Relaxed structures: InGaAl2O6

In InGaAl2O6, every In atom was replaced by Sc, Y or Bi. Each began in the structure of InGaAl2O6, and the atoms and the lattice relaxed within its symmetry.

InGaAl2O6 (Pm), relaxed in PBEsol (VASP):
{"group": "Pm", "cell": {"a": 5.989, "b": 3.052, "c": 12.149, "beta": 104.14}, "sites": [["Al", "1a", 0.1997, 0, 0.9068], ["Al", "1a", 0.3345, 0, 0.665], ["Al", "1b", 0.2134, 0.5, 0.4131], ["Al", "1b", 0.2983, 0.5, 0.1475], ["Ga", "1a", 0.7968, 0, 0.0929], ["Ga", "1b", 0.6772, 0.5, 0.8477], ["In", "1a", 0.6813, 0, 0.3367], ["In", "1b", 0.8231, 0.5, 0.6155], ["O", "1a", 0.1119, 0, 0.1489], ["O", "1a", 0.2551, 0, 0.4983], ["O", "1a", 0.4349, 0, 0.8339], ["O", "1a", 0.5372, 0, 0.1562], ["O", "1a", 0.7259, 0, 0.5077], ["O", "1a", 0.8944, 0, 0.8318], ["O", "1b", 0.1582, 0.5, 0.6771], ["O", "1b", 0.241, 0.5, 0.9861], ["O", "1b", 0.4012, 0.5, 0.3156], ["O", "1b", 0.5469, 0.5, 0.6825], ["O", "1b", 0.7453, 0.5, 0.0065], ["O", "1b", 0.9239, 0.5, 0.3303]]}

YGaAl2O6 (Pm), held on the lattice of InGaAl2O6, relaxed in PBEsol (VASP):
{"group": "Pm", "cell": {"a": 5.988, "b": 3.052, "c": 12.151, "beta": 104.13}, "sites": [["Al", "1a", 0.1961, 0, 0.9032], ["Al", "1a", 0.3383, 0, 0.6728], ["Al", "1b", 0.2258, 0.5, 0.4159], ["Al", "1b", 0.2884, 0.5, 0.1438], ["Ga", "1a", 0.79, 0, 0.0878], ["Ga", "1b", 0.6748, 0.5, 0.8469], ["O", "1a", 0.1043, 0, 0.1469], ["O", "1a", 0.2573, 0, 0.5031], ["O", "1a", 0.4443, 0, 0.8402], ["O", "1a", 0.5268, 0, 0.1477], ["O", "1a", 0.7205, 0, 0.5073], ["O", "1a", 0.8929, 0, 0.8222], ["O", "1b", 0.1669, 0.5, 0.6906], ["O", "1b", 0.229, 0.5, 0.9823], ["O", "1b", 0.3974, 0.5, 0.3129], ["O", "1b", 0.5421, 0.5, 0.686], ["O", "1b", 0.7503, 0.5, 0.0038], ["O", "1b", 0.94, 0.5, 0.3341], ["Y", "1a", 0.689, 0, 0.3335], ["Y", "1b", 0.8258, 0.5, 0.619]]}
